Orthorhombic Sc4AsTeSeS from first principles

Sc4AsTeSeS was derived from Sc4SbTeSe2 (P2/m) by replacing 50% of the Se by S in an ordered pattern, then replacing Sb by As, then rearranging the Se and As atoms into a pattern of space group Imma.

The geometry is from r2SCAN (our DFT code, 500 eV cutoff) under symmetry constraints. Single-point runs followed with the hybrid HSE06 (our DFT code). Values from PBEsol (VASP) follow a separate relaxation.

Computing times, on virtual CPUs of a shared AMD EPYC server
Method | k-points | One run
r2SCAN (our DFT code) | 5×5×5 | 2.3 min on 1 CPU
r2SCAN (VASP) | 5×5×5 | not given
PBEsol (VASP) | 5×5×5 | not given
SCAN (VASP) | 5×5×5 | not given
HSE06 (our DFT code) | 5×5×5 | 1.9 min on 12 CPUs
One run is the wall time to compute the 16-atom cell from scratch, at fixed geometry with those k-points, plus any analysis of its bands, orbitals and charges, which differs between methods.

The formation energy's elemental references include the S8 molecule. HSE06 tends to make a metal's bands too wide and its moments too large, so a GGA is often nearer to measurement. The density of states is a broadened average over interpolated bands, and can be 20% or more from the value at the Fermi level itself.

The crystal is orthorhombic (Imma). Its primitive cell in fractional coordinates:
a, b, c = 7.725, 7.784, 7.784 Å; α, β, γ = 119.55°, 60.25°, 119.75°
Sc 0.7455 0.2815 0.7905
Sc 0.2455 0.2756 0.7846
Sc 0.2455 0.7095 0.2185
Sc 0.7455 0.7154 0.2244
Sc 0.2291 0.7291 0.7709
Sc 0.7291 0.7291 0.7709
Sc 0.2619 0.2619 0.2381
Sc 0.7619 0.2619 0.2381
S 0.9955 0.4955 0.0045
S 0.4955 0.4955 0.0045
Se 0.9955 0.4955 0.5045
Se 0.4955 0.9955 0.0045
As 0.4955 0.4955 0.5045
As 0.9955 0.9955 0.0045
Te 0.4955 0.9955 0.5045
Te 0.9955 0.9955 0.5045

Property | Method and value
Formation energy (eV/atom) | r2SCAN gives −1.745, PBEsol gives −1.590
Volume per atom (Å³) | r2SCAN gives 20.83, PBEsol gives 20.14
Density of states within 0.4 eV of E_F (states/eV per atom) | r2SCAN gives 0.45, HSE06 gives 0.35, PBEsol gives 0.45

It has no band gap in r2SCAN, and the states at the Fermi level are mainly Sc d. It has none in HSE06 either.

At 0 K, the machine-learned potential MACE-MPA-0 finds no imaginary vibration at the zone centre. In r2SCAN another ordering, of space group P2/m, lies 6 meV/atom lower.